Relaxed structures: SnGe2N4

In SnGe2N4, one N atom in 16 (next to 3 Ge and 1 Sn) was replaced by C, O or Si. All runs used one cell of 28 atoms, in which the atoms and the lattice relaxed.

C substituting for N (next to 3 Ge and 1 Sn) in SnGe2N4 (Imma), 1 in 16, spin-polarized, relaxed in PBEsol:
28
Lattice="0 6.0086 0 6.0785 0 -0.0215 0.0302 0 -8.5382" pbc="T T T"
N 1.436 1.502 -8.536
N 4.704 1.502 -8.539
Ge 3.074 1.502 -7.454
N 0.028 3.014 -6.52
N 0.028 5.999 -6.52
Sn 1.564 4.506 -6.426
Sn 4.594 4.506 -6.416
N 3.083 3.008 -6.33
N 3.083 6.005 -6.33
Ge 6.096 1.502 -5.412
N 1.629 1.502 -4.292
N 4.448 1.502 -4.29
Ge 3.059 3.01 -4.296
N 4.472 4.506 -4.269
Ge 3.059 6.003 -4.296
C 1.651 4.506 -4.242
Ge 6.079 4.506 -3.16
N 3.041 0.016 -2.241
N 3.041 2.988 -2.241
Sn 1.514 1.502 -2.144
Sn 4.555 1.502 -2.138
N 6.067 0.02 -2.025
N 6.067 2.984 -2.025
Ge 3.048 4.506 -1.115
Ge 6.074 0.006 -0.023
Ge 6.074 2.998 -0.023
N 1.404 4.506 -0.015
N 4.677 4.506 -0.023

O substituting for N (next to 3 Ge and 1 Sn) in SnGe2N4 (Imma), 1 in 16, relaxed in PBEsol:
28
Lattice="0 6.0046 0 6.1376 0 -0.0186 0.026 0 -8.5186" pbc="T T T"
Ge 0.027 0.001 -8.513
N 1.438 1.501 -8.515
N 4.739 1.501 -8.497
Ge 0.027 3.001 -8.513
Ge 3.082 1.501 -7.444
N 0.041 3.033 -6.469
N 0.041 5.974 -6.469
Sn 1.581 4.503 -6.43
Sn 4.634 4.503 -6.415
N 3.093 3.018 -6.292
N 3.093 5.989 -6.292
Ge 0.048 1.501 -5.353
Ge 3.147 0.038 -4.294
N 1.688 1.501 -4.283
N 4.528 1.501 -4.275
Ge 3.147 2.964 -4.294
O 1.696 4.503 -4.267
N 4.43 4.503 -4.267
Ge 6.042 4.503 -3.136
N 3.055 0.012 -2.265
N 3.055 2.991 -2.265
Sn 1.524 1.501 -2.148
Sn 4.583 1.501 -2.106
N 6.12 0.024 -2.024
N 6.12 2.978 -2.024
Ge 3.064 4.503 -1.118
N 1.413 4.503 -0.027
N 4.723 4.503 -0.027

Si substituting for N (next to 3 Ge and 1 Sn) in SnGe2N4 (Imma), 1 in 16, relaxed in PBEsol:
28
Lattice="0.0264 6.0046 -0.0919 6.205 0.0303 -0.1971 0.2797 0.1384 -8.9111" pbc="T T T"
N 5.072 4.677 -9.071
N 1.614 4.63 -8.935
Ge 3.367 1.682 -8.068
N 0.266 0.182 -6.874
N 3.339 0.208 -6.903
N 0.252 3.12 -6.913
N 3.456 3.191 -6.873
Sn 5.004 4.768 -6.942
Sn 1.823 4.595 -6.83
Ge 6.38 1.679 -5.904
Ge 3.07 0.376 -4.999
Ge 3.747 3.151 -4.964
N 5.109 4.467 -4.827
N 4.65 1.534 -4.672
N 1.608 1.572 -4.533
Si 2.497 4.452 -3.527
Ge 6.308 4.494 -3.412
Sn 1.441 1.5 -2.362
Sn 4.522 1.475 -2.426
N 2.972 5.802 -2.368
N 6.062 2.965 -2.287
N 2.933 3.135 -2.253
N 6.117 6.062 -2.328
Ge 3.055 4.502 -0.941
N 4.701 1.524 -0.267
Ge 6.142 3.004 -0.274
Ge 6.178 0.055 -0.222
N 1.398 1.509 -0.147
